Relaxed structures: Y2Si2O7

In Y2Si2O7, one Si atom in 8 (site 1 of 2) was replaced by Ga, Sb or Bi. All runs used one cell of 44 atoms, in which the atoms and the lattice relaxed.

Y2Si2O7 (P21/m), relaxed in HISS:
{"group": "P2_1/m", "cell": {"a": 5.027, "b": 8.044, "c": 7.324, "beta": 108.7}, "sites": [["O", "2e", 0.0089, 0.25, 0.6647], ["O", "2e", 0.0701, 0.25, 0.314], ["O", "2e", 0.4312, 0.75, 0.1864], ["O", "4f", 0.2151, 0.0854, 0.9653], ["O", "4f", 0.3307, 0.5814, 0.5921], ["Si", "2e", 0.1532, 0.75, 0.572], ["Si", "2e", 0.2844, 0.25, 0.8663], ["Y", "4f", 0.2314, 0.5077, 0.2518]]}

Ga substituting for Si (site 1 of 2) in Y2Si2O7 (P21/m), 1 in 8, spin-polarized, relaxed in r2SCAN:
44
Lattice="2.6801 0 6.9778 0 8.0582 0 -10.1502 0 0.0233" pbc="T T T"
O -1.217 4.712 0.173
O -1.217 7.376 0.173
O -6.256 4.701 0.273
O -6.256 7.387 0.273
Si -1.767 6.044 0.916
Si -6.839 6.044 0.953
O -8.398 6.044 1.321
O -3.332 6.044 1.303
Y -4.501 4.098 1.785
Y 0.556 4.108 1.788
Y -4.501 7.989 1.785
Y 0.556 7.98 1.788
O -5.433 2.015 2.205
O -0.414 2.015 2.174
O -0.797 6.044 2.248
O -5.908 6.044 2.352
O -7.687 0.648 2.827
O -7.687 3.381 2.827
O -2.66 0.651 2.859
O -2.66 3.378 2.859
Si -6.845 2.015 2.982
Si -1.8 2.015 2.993
Si -5.678 6.044 4.008
O 0.296 4.488 4.121
Ga -0.634 6.044 4.126
O 0.296 7.599 4.121
O -4.85 4.664 4.154
O -4.85 7.424 4.154
O -6.597 2.015 4.648
O -1.537 2.015 4.647
O -7.088 6.044 4.786
O -2.223 6.044 4.943
Y -8.004 0.079 5.206
Y -2.991 0.058 5.236
Y -8.004 3.951 5.206
Y -2.991 3.971 5.236
O -4.137 2.015 5.719
O 0.975 2.015 5.695
Si -0.59 2.015 6.027
Si -5.698 2.015 6.076
O -6.289 0.688 6.774
O -1.196 0.699 6.755
O -6.289 3.341 6.774
O -1.196 3.33 6.755

Ga substituting for Si (site 1 of 2) in Y2Si2O7 (P21/m), 1 in 8, spin-polarized, relaxed in PBEsol:
44
Lattice="2.6663 0 6.9494 0 8.0216 0 -10.1323 0 0.0365" pbc="T T T"
O -1.209 4.677 0.17
O -1.209 7.355 0.17
O -6.247 4.667 0.267
O -6.247 7.365 0.267
Si -6.838 6.016 0.947
Si -1.77 6.016 0.909
O -8.401 6.016 1.327
O -3.341 6.016 1.299
Y -4.505 4.086 1.784
Y 0.54 4.096 1.788
Y -4.505 7.946 1.784
Y 0.54 7.937 1.788
O -5.418 2.005 2.197
O -0.409 2.005 2.155
O -0.789 6.016 2.244
O -5.889 6.016 2.344
O -7.684 0.63 2.821
O -2.666 0.633 2.845
O -7.684 3.381 2.821
O -2.666 3.378 2.845
Si -6.84 2.005 2.97
Si -1.804 2.005 2.972
Si -5.668 6.016 4.011
O 0.296 4.45 4.106
O -4.837 4.628 4.148
Ga -0.623 6.016 4.132
O -4.837 7.404 4.148
O 0.296 7.583 4.106
O -6.606 2.005 4.647
O -1.554 2.005 4.637
O -7.087 6.016 4.788
O -2.224 6.016 4.94
Y -7.993 0.084 5.196
Y -2.977 0.067 5.212
Y -7.993 3.927 5.196
Y -2.977 3.944 5.212
O -4.124 2.005 5.699
O 0.977 2.005 5.682
Si -0.595 2.005 6.021
Si -5.688 2.005 6.072
O -1.211 0.68 6.74
O -1.211 3.33 6.74
O -6.287 0.673 6.77
O -6.287 3.338 6.77

Ga substituting for Si (site 1 of 2) in Y2Si2O7 (P21/m), 1 in 8, spin-polarized, relaxed in HISS:
44
Lattice="2.705 0 7.0004 0 7.973 0 -10.219 0 0.0136" pbc="T T T"
O -1.18 4.65 0.174
O -1.18 7.31 0.174
O -6.29 4.642 0.305
O -6.29 7.317 0.305
Si -1.753 5.98 0.871
Si -6.854 5.98 0.98
O -8.413 5.98 1.327
O -3.309 5.98 1.27
Y 0.596 4.072 1.74
Y 0.596 7.887 1.74
Y -4.491 4.048 1.765
Y -4.491 7.912 1.765
O -5.509 1.993 2.227
O -0.408 1.993 2.241
O -0.804 5.98 2.218
O -5.915 5.98 2.36
O -7.779 0.65 2.862
O -2.662 0.638 2.881
O -7.779 3.337 2.862
O -2.662 3.348 2.881
Si -6.915 1.993 2.997
Si -1.809 1.993 3.023
Si -5.684 5.98 4.007
Ga -0.817 5.98 4.049
O 0.381 4.63 4.131
O 0.381 7.33 4.131
O -4.866 4.608 4.153
O -4.866 7.351 4.153
O -6.655 1.993 4.662
O -1.571 1.993 4.672
O -7.076 5.98 4.798
O -2.311 5.98 4.938
Y -8.021 0.068 5.248
Y -8.021 3.918 5.248
Y -3.059 0.073 5.298
Y -3.059 3.914 5.298
O -4.202 1.993 5.729
O 0.922 1.993 5.653
Si -5.753 1.993 6.073
Si -0.629 1.993 6.056
O -6.331 0.674 6.766
O -1.22 0.675 6.756
O -6.331 3.313 6.766
O -1.22 3.311 6.756

Ga substituting for Si (site 1 of 2) in Y2Si2O7 (P21/m), 1 in 8, spin-polarized, relaxed in HSE06:
44
Lattice="2.715 0 7.0188 0 7.9982 0 -10.2579 0 0.0142" pbc="T T T"
O -1.18 4.661 0.173
O -1.18 7.336 0.173
O -6.312 4.653 0.302
O -6.312 7.344 0.302
Si -1.753 5.999 0.875
Si -6.877 5.999 0.979
O -8.444 5.999 1.333
O -3.317 5.999 1.275
Y 0.6 4.085 1.746
Y 0.6 7.912 1.746
Y -4.505 4.062 1.767
Y -4.505 7.935 1.767
O -5.527 2 2.23
O -0.41 2 2.245
O -0.793 5.999 2.225
O -5.927 5.999 2.363
O -7.81 0.649 2.866
O -2.678 0.638 2.883
O -7.81 3.35 2.866
O -2.678 3.361 2.883
Si -6.942 2 3.001
Si -1.821 2 3.027
Si -5.706 5.999 4.021
O 0.384 4.628 4.143
Ga -0.809 5.999 4.073
O 0.384 7.369 4.143
O -4.883 4.62 4.169
O -4.883 7.377 4.169
O -6.689 2 4.676
O -1.588 2 4.686
O -7.11 5.999 4.808
O -2.321 5.999 4.957
Y -8.052 0.071 5.265
Y -3.074 0.071 5.311
Y -8.052 3.928 5.265
Y -3.074 3.928 5.311
O -4.219 2 5.746
O 0.923 2 5.666
Si -5.778 2 6.093
Si -0.637 2 6.072
O -6.36 0.672 6.787
O -1.228 0.673 6.776
O -6.36 3.327 6.787
O -1.228 3.326 6.776

Sb substituting for Si (site 1 of 2) in Y2Si2O7 (P21/m), 1 in 8, spin-polarized, relaxed in r2SCAN:
44
Lattice="2.7124 0 6.9149 0 8.1394 0 -10.2037 0 -0.0034" pbc="T T T"
O -6.29 4.76 0.225
O -1.137 4.773 0.25
O -6.29 7.449 0.225
O -1.137 7.436 0.25
Si -6.868 6.105 0.905
Si -1.7 6.105 0.988
O -8.428 6.105 1.285
O -3.287 6.105 1.302
Y -4.517 4.147 1.713
Y 0.595 4.133 1.75
Y -4.517 8.062 1.713
Y 0.595 8.076 1.75
O -5.445 2.035 2.145
O -0.433 2.035 2.104
O -5.919 6.105 2.291
O -0.755 6.105 2.382
O -7.702 0.666 2.771
O -2.702 0.676 2.8
O -7.702 3.404 2.771
O -2.702 3.394 2.8
Si -6.863 2.035 2.908
Si -1.823 2.035 2.916
O 0.321 4.383 4.038
Si -5.736 6.105 3.951
O 0.321 7.826 4.038
O -4.917 4.718 4.117
O -4.917 7.492 4.117
Sb -0.468 6.105 4.426
O -6.628 2.035 4.584
O -1.561 2.035 4.567
O -7.171 6.105 4.699
O -2.357 6.105 4.72
Y -7.994 0.12 5.185
Y -3.066 0.116 5.154
Y -7.994 3.95 5.185
Y -3.066 3.954 5.154
O -4.162 2.035 5.631
O 0.968 2.035 5.671
Si -5.72 2.035 5.996
Si -0.619 2.035 5.956
O -1.224 0.689 6.634
O -1.224 3.381 6.634
O -6.283 0.697 6.676
O -6.283 3.372 6.676

Sb substituting for Si (site 1 of 2) in Y2Si2O7 (P21/m), 1 in 8, spin-polarized, relaxed in PBEsol:
44
Lattice="2.6964 0 6.8898 0 8.0998 0 -10.1843 0 0.0128" pbc="T T T"
O -6.276 4.722 0.224
O -1.139 4.738 0.238
O -6.276 7.427 0.224
O -1.139 7.412 0.238
Si -6.863 6.075 0.899
Si -1.709 6.075 0.978
O -8.427 6.075 1.291
O -3.298 6.075 1.313
Y -4.523 4.133 1.718
Y 0.58 4.122 1.748
Y -4.523 8.017 1.718
Y 0.58 8.028 1.748
O -5.433 2.025 2.14
O -0.427 2.025 2.089
O -5.899 6.075 2.286
O -0.742 6.075 2.369
O -7.7 0.647 2.775
O -2.708 0.658 2.79
O -7.7 3.403 2.775
O -2.708 3.392 2.79
Si -6.86 2.025 2.902
Si -1.828 2.025 2.898
O 0.318 4.342 4.031
Si -5.726 6.075 3.956
O 0.318 7.807 4.031
O -4.905 4.679 4.114
O -4.905 7.47 4.114
Sb -0.467 6.075 4.429
O -6.632 2.025 4.587
O -1.578 2.025 4.561
O -7.171 6.075 4.701
O -2.368 6.075 4.715
Y -3.054 0.123 5.137
Y -3.054 3.927 5.137
Y -7.977 0.125 5.178
Y -7.977 3.925 5.178
O -4.15 2.025 5.623
O 0.974 2.025 5.657
Si -0.619 2.025 5.95
Si -5.712 2.025 6.002
O -1.234 0.672 6.623
O -1.234 3.378 6.623
O -6.284 0.68 6.678
O -6.284 3.369 6.678

Sb substituting for Si (site 1 of 2) in Y2Si2O7 (P21/m), 1 in 8, spin-polarized, relaxed in HISS:
44
Lattice="2.7165 0 6.9053 0 8.1058 0 -10.1862 0 -0.0162" pbc="T T T"
O -6.274 4.745 0.225
O -6.274 7.413 0.225
O -1.122 4.757 0.261
O -1.122 7.401 0.261
Si -6.848 6.079 0.905
Si -1.687 6.079 0.992
O -8.399 6.079 1.282
O -3.265 6.079 1.299
Y -4.497 4.128 1.701
Y 0.609 4.11 1.746
Y -4.497 8.031 1.701
Y 0.609 8.049 1.746
O -5.439 2.026 2.145
O -0.439 2.026 2.11
O -5.9 6.079 2.279
O -0.754 6.079 2.382
O -7.687 0.67 2.761
O -2.698 0.679 2.801
O -7.687 3.383 2.761
O -2.698 3.374 2.801
Si -6.849 2.026 2.9
Si -1.821 2.026 2.916
Si -5.718 6.079 3.929
O 0.34 4.393 4.02
O 0.34 7.766 4.02
O -4.898 4.706 4.093
O -4.898 7.453 4.093
Sb -0.463 6.079 4.393
O -6.623 2.026 4.567
O -1.56 2.026 4.557
O -7.141 6.079 4.676
O -2.322 6.079 4.716
Y -3.068 0.11 5.144
Y -3.068 3.943 5.144
Y -7.987 0.117 5.17
Y -7.987 3.936 5.17
O -4.165 2.026 5.602
O 0.954 2.026 5.652
Si -0.624 2.026 5.936
Si -5.714 2.026 5.965
O -6.273 0.7 6.645
O -1.223 0.69 6.611
O -6.273 3.353 6.645
O -1.223 3.363 6.611

Sb substituting for Si (site 1 of 2) in Y2Si2O7 (P21/m), 1 in 8, spin-polarized, relaxed in HSE06:
44
Lattice="2.7244 0 6.9246 0 8.1283 0 -10.2314 0 -0.0102" pbc="T T T"
O -6.298 4.754 0.228
O -6.298 7.438 0.228
O -1.126 4.767 0.252
O -1.126 7.425 0.252
Si -6.875 6.096 0.91
Si -1.694 6.096 0.986
O -8.434 6.096 1.288
O -3.279 6.096 1.298
Y -4.514 4.139 1.709
Y -4.514 8.053 1.709
Y 0.611 4.125 1.75
Y 0.611 8.067 1.75
O -0.444 2.032 2.118
O -5.467 2.032 2.152
O -5.917 6.096 2.288
O -0.749 6.096 2.379
O -7.729 0.669 2.771
O -2.717 0.678 2.811
O -7.729 3.395 2.771
O -2.717 3.386 2.811
Si -6.886 2.032 2.909
Si -1.834 2.032 2.926
Si -5.74 6.096 3.948
O 0.348 4.401 4.032
O 0.348 7.792 4.032
O -4.915 4.715 4.111
O -4.915 7.477 4.111
Sb -0.471 6.096 4.412
O -6.662 2.032 4.587
O -1.579 2.032 4.578
O -7.17 6.096 4.698
O -2.349 6.096 4.728
Y -8.025 0.118 5.19
Y -3.089 0.112 5.165
Y -8.025 3.946 5.19
Y -3.089 3.952 5.165
O -4.189 2.032 5.627
O 0.954 2.032 5.671
Si -5.747 2.032 5.991
Si -0.631 2.032 5.959
O -1.234 0.689 6.639
O -1.234 3.375 6.639
O -6.309 0.698 6.673
O -6.309 3.366 6.673

Bi substituting for Si (site 1 of 2) in Y2Si2O7 (P21/m), 1 in 8, spin-polarized, relaxed in r2SCAN:
44
Lattice="2.7253 0 6.9021 0 8.1505 0 -10.2446 0 -0.0046" pbc="T T T"
O -6.314 4.763 0.225
O -1.145 4.786 0.224
O -1.145 7.44 0.224
O -6.314 7.463 0.225
Si -6.89 6.113 0.899
Si -1.689 6.113 0.992
O -8.448 6.113 1.287
O -3.291 6.113 1.263
Y -4.534 4.152 1.697
Y -4.534 8.074 1.697
Y 0.595 4.151 1.762
Y 0.595 8.075 1.762
O -5.459 2.038 2.134
O -0.444 2.038 2.09
O -5.927 6.113 2.276
O -0.744 6.113 2.368
O -7.718 0.669 2.756
O -2.722 0.68 2.785
O -7.718 3.406 2.756
O -2.722 3.395 2.785
Si -6.88 2.038 2.892
Si -1.836 2.038 2.898
Si -5.768 6.113 3.938
O 0.367 4.316 4.046
O 0.367 7.91 4.046
O -4.959 4.719 4.11
O -4.959 7.507 4.11
O -1.574 2.038 4.548
O -6.638 2.038 4.575
Bi -0.461 6.113 4.579
O -7.21 6.113 4.673
O -2.486 6.113 4.728
Y -3.106 0.127 5.136
Y -3.106 3.948 5.136
Y -7.991 0.136 5.17
Y -7.991 3.939 5.17
O -4.185 2.038 5.63
O 0.978 2.038 5.672
Si -0.615 2.038 5.927
Si -5.741 2.038 6
O -1.229 0.687 6.601
O -1.229 3.389 6.601
O -6.301 0.7 6.677
O -6.301 3.376 6.677

Bi substituting for Si (site 1 of 2) in Y2Si2O7 (P21/m), 1 in 8, spin-polarized, relaxed in PBEsol:
44
Lattice="2.7146 0 6.8674 0 8.1068 0 -10.2348 0 0.0075" pbc="T T T"
O -6.309 4.722 0.219
O -1.145 4.748 0.217
O -6.309 7.438 0.219
O -1.145 7.412 0.217
Si -6.894 6.08 0.888
Si -1.695 6.08 0.987
O -3.307 6.08 1.249
O -8.456 6.08 1.288
Y -4.546 4.136 1.692
Y -4.546 8.024 1.692
Y 0.579 4.143 1.764
Y 0.579 8.018 1.764
O -5.458 2.027 2.114
O -0.439 2.027 2.069
O -5.914 6.08 2.264
O -0.74 6.08 2.364
O -7.726 0.65 2.755
O -2.734 0.663 2.761
O -7.726 3.404 2.755
O -2.734 3.391 2.761
Si -6.884 2.027 2.878
Si -1.844 2.027 2.865
Si -5.758 6.08 3.935
O 0.369 4.287 4.039
O 0.369 7.873 4.039
O -4.945 4.678 4.093
O -4.945 7.482 4.093
O -1.593 2.027 4.527
O -6.642 2.027 4.568
Bi -0.455 6.08 4.612
O -7.205 6.08 4.675
O -2.49 6.08 4.72
Y -3.093 0.135 5.105
Y -3.093 3.919 5.105
Y -7.978 0.14 5.154
Y -7.978 3.914 5.154
O -4.174 2.027 5.617
O 0.988 2.027 5.646
Si -0.612 2.027 5.902
Si -5.735 2.027 5.998
O -1.236 0.669 6.573
O -1.236 3.385 6.573
O -6.304 0.681 6.669
O -6.304 3.372 6.669

Bi substituting for Si (site 1 of 2) in Y2Si2O7 (P21/m), 1 in 8, spin-polarized, relaxed in HISS:
44
Lattice="2.7278 0 6.8941 0 8.1176 0 -10.2274 0 -0.015" pbc="T T T"
O -6.298 4.749 0.229
O -1.13 4.771 0.234
O -6.298 7.427 0.229
O -1.13 7.406 0.234
Si -6.87 6.088 0.904
Si -1.677 6.088 0.991
O -8.419 6.088 1.286
O -3.268 6.088 1.264
Y -4.513 4.134 1.69
Y -4.513 8.043 1.69
Y 0.612 4.125 1.754
Y 0.612 8.051 1.754
O -5.453 2.029 2.135
O -0.452 2.029 2.098
O -5.909 6.088 2.269
O -0.742 6.088 2.364
O -7.704 0.675 2.748
O -7.704 3.384 2.748
O -2.718 0.683 2.792
O -2.718 3.376 2.792
Si -6.866 2.029 2.886
Si -1.834 2.029 2.903
Si -5.75 6.088 3.92
O 0.38 4.326 4.029
O 0.38 7.85 4.029
O -4.94 4.707 4.089
O -4.94 7.469 4.089
O -1.573 2.029 4.543
Bi -0.467 6.088 4.517
O -6.634 2.029 4.56
O -7.18 6.088 4.655
O -2.455 6.088 4.727
Y -3.108 0.121 5.133
Y -3.108 3.938 5.133
Y -7.987 0.134 5.157
Y -7.987 3.925 5.157
O -4.189 2.029 5.606
O 0.963 2.029 5.656
Si -0.62 2.029 5.912
Si -5.736 2.029 5.97
O -6.293 0.703 6.648
O -1.229 0.688 6.585
O -6.293 3.356 6.648
O -1.229 3.37 6.585

Bi substituting for Si (site 1 of 2) in Y2Si2O7 (P21/m), 1 in 8, spin-polarized, relaxed in HSE06:
44
Lattice="2.7371 0 6.9154 0 8.1397 0 -10.2742 0 -0.0103" pbc="T T T"
O -6.323 4.757 0.231
O -1.134 4.779 0.226
O -1.134 7.43 0.226
O -6.323 7.452 0.231
Si -6.897 6.105 0.909
Si -1.684 6.105 0.985
O -8.455 6.105 1.293
O -3.282 6.105 1.263
Y -4.531 4.144 1.697
Y -4.531 8.065 1.697
Y 0.614 4.141 1.76
Y 0.614 8.068 1.76
O -5.481 2.035 2.143
O -0.456 2.035 2.106
O -5.926 6.105 2.277
O -0.738 6.105 2.361
O -7.746 0.673 2.758
O -2.736 0.682 2.802
O -7.746 3.397 2.758
O -2.736 3.388 2.802
Si -6.904 2.035 2.895
Si -1.847 2.035 2.913
Si -5.772 6.105 3.938
O 0.39 4.335 4.04
O 0.39 7.875 4.04
O -4.957 4.717 4.107
O -4.957 7.493 4.107
Bi -0.475 6.105 4.539
O -6.675 2.035 4.581
O -1.591 2.035 4.564
O -7.209 6.105 4.677
O -2.485 6.105 4.744
Y -8.026 0.135 5.176
Y -3.13 0.124 5.154
Y -8.026 3.935 5.176
Y -3.13 3.946 5.154
O -4.215 2.035 5.63
O 0.964 2.035 5.676
Si -0.627 2.035 5.936
Si -5.77 2.035 5.996
O -1.238 0.687 6.614
O -1.238 3.383 6.614
O -6.328 0.7 6.677
O -6.328 3.37 6.677
